Computed properties of Pb2GeSe3 (P-3m1)

The starting structure is that of PbSe (Fm-3m), with 1/3 of the Pb replaced by Ge in one ordered arrangement.

The geometry is from PBEsol (GPAW, 550 eV cutoff) under symmetry constraints. Single-point runs followed with the hybrid PBE0 (PySCF) and SCAN (VASP). Values from the machine-learned potential MACE-MPA-0 follow a separate relaxation.

Computing times, on virtual CPUs of a shared server
Method | k-points | One run
PBEsol (GPAW) | 7×7×3 | 68 s on 2 CPUs
SCAN (VASP) | 7×7×3 | not given
PBE0 (PySCF) | 4×4×2 | not given
MACE-MPA-0 | n/a | under 1 s on 1 CPU
One run is the wall time to compute the 6-atom cell from scratch, at fixed geometry with those k-points, plus any analysis of its bands, orbitals and charges, which differs between methods.

A machine-learned potential finds that this structure, once disturbed, distorts and gains at least 7 meV per atom. Spin-orbit coupling is left out of the properties listed below, though the crystal holds Pb.

Property | Method and value
Band gap (eV) | PBEsol gives 0.00, PBE0 gives 0.89, SCAN gives 0.23
Formation energy (eV/atom) | PBEsol gives −0.419, MACE-MPA-0 gives −0.435
Volume per atom (Å³) | PBEsol gives 25.88, MACE-MPA-0 gives 27.53
Bulk modulus (GPa) | PBEsol gives 57, MACE-MPA-0 gives 49
Shear modulus (GPa) | MACE-MPA-0 gives 23
Debye temperature from elasticity (K) | MACE-MPA-0 gives 197
Highest TO phonon at Γ (cm⁻¹) | PBEsol gives 165, MACE-MPA-0 gives 177

It has no band gap in PBEsol.

The polar vibrations of monochalcogenides of Ge, Sn or Pb are sensitive to the pseudopotential, the basis and, with a narrow gap or none, the k-mesh. Under one functional, two programs can differ on them by tens of cm⁻¹, and even on whether the cell is stable, so a difference between methods needn't come from the functional. At 0 K, PBEsol finds it unstable, with imaginary vibration at the zone centre (down to 38i cm⁻¹).

The crystal is trigonal (P-3m1). Its primitive cell in extended XYZ format, in Å:
6
Lattice="2.0841 0 3.6097 -4.1682 0 0 0 -10.3186 0" pbc="T T T"
Ge 0 -5.159 0
Se 0 -3.673 2.406
Se -2.084 -6.646 1.203
Se 0 0 0
Pb 0 -8.488 2.406
Pb -2.084 -1.831 1.203

Ge has 6 Se at 2.83 Å; Pb has 6 Se at 3.02 to 3.03 Å.